Trigonal KMgZnBO3Cl2 from first principles

This crystal was modelled from KZn2BO3Cl2 (R32) by replacing 50% of the Zn by Mg in an ordered pattern.

Our DFT code relaxed the cell in HSE06, with our DFT code's soft PAW datasets, plane waves to 420 eV, Gaussian smearing of 0.02 eV. That geometry also served for LDA+U (Quantum ESPRESSO; U = 7 eV on Zn 3d with atomic projectors). A copy was also relaxed with r2SCAN (our DFT code).

Computing times, on virtual CPUs of a shared AMD EPYC server
Method | k-points | One run
HSE06 (our DFT code) | 6×6×6 | 69 s on 4 CPUs
r2SCAN (our DFT code) | 6×6×6 | 76 s on 1 CPU
LDA+U (Quantum ESPRESSO) | 6×6×6 | not given
MS-B86bl (VASP) | 6×6×6 | not given
SCAN (GPAW) | 6×6×6 | not given
DD-RSH-CAM (VASP) | 3×3×3 | not given
HSE06+BSE (VASP) | 5×5×5 | not given
One run is the wall time to compute the 9-atom cell from scratch, at fixed geometry with those k-points, plus any analysis of its bands, orbitals and charges, which differs between methods. One run of DD-RSH-CAM (VASP) leaves out the run for its permittivity. The time of a method with +BSE in its name includes its semilocal bands and screening, but not the run whose gap it borrows.

Property | HSE06 | r2SCAN | LDA+U
Band gap (eV) | 5.96 | 4.84 | 4.17
Formation energy (eV/atom) | −2.237 | −2.322 | n/a
Volume per atom (Å³) | 21.39 | 21.03 | n/a
Harmonic-mean electron mass (m_e) | n/a | 0.517 | n/a
Harmonic-mean hole mass (m_e) | n/a | 2.75 | n/a

In HSE06 the gap is indirect. The hybrid DD-RSH-CAM in the program VASP disagrees on the band gap, giving 8.91 eV. Excitons were added by the Bethe-Salpeter equation (HSE06+BSE, in VASP), on PBEsol bands moved rigidly to the gap of HSE06. In tests, such excitons' binding energies lay up to 35% above those of published calculations. The ions are held still. In a polar crystal their screening weakens the real binding, at times severalfold if it is well under 1 eV. The equation's k-mesh and limited bands can put its refractive index 5% off, or 10% near the absorption edge. HSE06's gap is often 1 to 3 eV too narrow in a wide-gap crystal, and about 1 eV in a thin film, which puts the excitons too low by as much, and an index up to 15% too high. In HSE06+BSE, the lowest direct exciton's binding energy is 1.34 eV, the lowest bright exciton's energy is 5.06 eV and the mean refractive index at 589 nm is 1.63. The binding energy counts from the smallest direct gap, and that exciton is bright.

At 0 K, HSE06 finds no imaginary vibration at the zone centre, though the machine-learned potential SevenNet-l3i5+D3(BJ) finds a vibration that is very soft or unstable.

data_KMgZnBO3Cl2
_symmetry_space_group_name_H-M 'R3'
_symmetry_Int_Tables_number 146
_cell_length_a 4.952
_cell_length_b 4.952
_cell_length_c 27.203
_cell_angle_alpha 90
_cell_angle_beta 90
_cell_angle_gamma 120
loop_
_atom_site_label
_atom_site_fract_x
_atom_site_fract_y
_atom_site_fract_z
B1 0 0 0.5008
O1 0.0555 0.3907 0.167
Cl1 0 0 0.7203
Cl2 0 0 0.2778
K1 0 0 0.999
Mg1 0 0 0.8068
Zn1 0 0 0.1944

K has 6 Cl at 3.22 Å; Mg has 1 Cl at 2.35 and 3 O at 1.94 Å; Zn has 1 Cl at 2.27 and 3 O at 1.96 Å.